Relaxed structures: FeNi6Al

In FeNi6Al, every Fe atom was replaced by Cu or Ru. Each began in the structure of FeNi6Al, and the atoms and the lattice relaxed within its symmetry.

CuNi6Al (P4/mmm), spin-polarized, relaxed in PBE (VASP):
{"group": "P4/mmm", "cell": {"a": 5.028, "c": 3.559}, "sites": [["Al", "1a", 0, 0, 0], ["Cu", "1c", 0.5, 0.5, 0], ["Ni", "2f", 0, 0.5, 0], ["Ni", "4k", 0.2504, 0.2504, 0.5]]}
